Relaxed structures: Sc8AlInN10

Hydrostatic pressure was applied to Sc8AlInN10. The atoms and the lattice relaxed at each pressure.

Sc8AlInN10 (R-3m), at 3 GPa, relaxed in PBE (VASP):
{"group": "R-3m", "cell": {"a": 3.176, "c": 77.126}, "sites": [["Al", "3b", 0, 0, 0.5], ["In", "3a", 0, 0, 0], ["N", "6c", 0, 0, 0.0512], ["N", "6c", 0, 0, 0.1521], ["N", "6c", 0, 0, 0.2485], ["N", "6c", 0, 0, 0.3514], ["N", "6c", 0, 0, 0.4519], ["Sc", "6c", 0, 0, 0.1017], ["Sc", "6c", 0, 0, 0.1979], ["Sc", "6c", 0, 0, 0.299], ["Sc", "6c", 0, 0, 0.4014]]}

Sc8AlInN10 (R-3m), at 6 GPa, relaxed in PBE (VASP):
{"group": "R-3m", "cell": {"a": 3.162, "c": 76.762}, "sites": [["Al", "3b", 0, 0, 0.5], ["In", "3a", 0, 0, 0], ["N", "6c", 0, 0, 0.0513], ["N", "6c", 0, 0, 0.1522], ["N", "6c", 0, 0, 0.2484], ["N", "6c", 0, 0, 0.3514], ["N", "6c", 0, 0, 0.4519], ["Sc", "6c", 0, 0, 0.1017], ["Sc", "6c", 0, 0, 0.1979], ["Sc", "6c", 0, 0, 0.299], ["Sc", "6c", 0, 0, 0.4014]]}

Sc8AlInN10 (R-3m), at 9 GPa, relaxed in PBE (VASP):
{"group": "R-3m", "cell": {"a": 3.148, "c": 76.419}, "sites": [["Al", "3b", 0, 0, 0.5], ["In", "3a", 0, 0, 0], ["N", "6c", 0, 0, 0.0513], ["N", "6c", 0, 0, 0.1522], ["N", "6c", 0, 0, 0.2484], ["N", "6c", 0, 0, 0.3514], ["N", "6c", 0, 0, 0.4519], ["Sc", "6c", 0, 0, 0.1017], ["Sc", "6c", 0, 0, 0.1979], ["Sc", "6c", 0, 0, 0.299], ["Sc", "6c", 0, 0, 0.4014]]}

Sc8AlInN10 (R-3m), at 12 GPa, relaxed in PBE (VASP):
{"group": "R-3m", "cell": {"a": 3.135, "c": 76.093}, "sites": [["Al", "3a", 0, 0, 0], ["In", "3b", 0, 0, 0.5], ["N", "6c", 0, 0, 0.0481], ["N", "6c", 0, 0, 0.1486], ["N", "6c", 0, 0, 0.2516], ["N", "6c", 0, 0, 0.3478], ["N", "6c", 0, 0, 0.4487], ["Sc", "6c", 0, 0, 0.0986], ["Sc", "6c", 0, 0, 0.201], ["Sc", "6c", 0, 0, 0.3021], ["Sc", "6c", 0, 0, 0.3982]]}
